Computed properties of Ca2LiAuIn4 (Amm2)

Ca2LiAuIn4 was modelled from Sr2PdAuIn4 (Amm2) by replacing Pd by Li, then replacing Sr by Ca.

How was it computed?
The geometry is from r2SCAN (our DFT code, 500 eV cutoff) under symmetry constraints. Values from the hybrid HSE06 (our DFT code), PBEsol (our DFT code) and the machine-learned potential PET-OMat-S follow a separate relaxation.

Computing times, on virtual CPUs of a shared AMD EPYC server
Method | k-points | One run
r2SCAN (our DFT code) | 5×8×8 | 1.7 min on 1 CPU
r2SCAN (GPAW) | 5×8×8 | not given
PBEsol (our DFT code) | 5×8×8 | 68 s on 1 CPU
r2SCAN+SOC (our DFT code) | 5×8×8 | 2.5 min on 2 CPUs
HLE17 (VASP) | 5×8×8 | not given
HSEsol+SOC (our DFT code) | 4×7×7 | 5.1 min on 16 CPUs
HSE06 (our DFT code) | 4×7×7 | 70 s on 6 CPUs
PET-OMat-S | n/a | under 1 s on 1 CPU
One run is the wall time to compute the 8-atom cell from scratch, at fixed geometry with those k-points, plus any analysis of its bands, orbitals and charges, which differs between methods.

HSE06 tends to make a metal's bands too wide and its moments too large, so a GGA is often nearer to measurement. The density of states is a broadened average over interpolated bands, and can be 20% or more from the value at the Fermi level itself.

Where are the atoms?
The crystal is orthorhombic (Amm2). Its primitive cell in JSON:
{"lattice_angstrom": [[7.5538, 0.0, 0.0], [0.0, 2.3315, 5.4198], [0.0, -2.3315, 5.4198]], "species": ["Ca", "Ca", "Li", "In", "In", "In", "In", "Au"], "fractional": [[0.0, 0.9851, 0.9851], [0.5, 0.1394, 0.1394], [0.0, 0.273, 0.273], [0.1952, 0.6968, 0.6968], [0.8048, 0.6968, 0.6968], [0.2999, 0.4249, 0.4249], [0.7001, 0.4249, 0.4249], [0.5, 0.8542, 0.8542]]}

What does the calculation predict?
Method | Formation energy (eV/atom) | Volume per atom (Å³) | Bulk modulus (GPa) | Density of states at E_F (states/eV per atom)
r2SCAN | −0.528 | 23.86 | n/a | 0.32
HSE06 | −0.478 | 24.14 | n/a | 0.27
PBEsol | −0.471 | 23.21 | n/a | 0.36
PET-OMat-S | −0.450 | 24.59 | 42 | n/a

It has no band gap in r2SCAN. It has none in HSEsol+SOC or HSE06 either.

What is known of its stability?
At 0 K, PET-OMat-S finds a vibration that is very soft or unstable.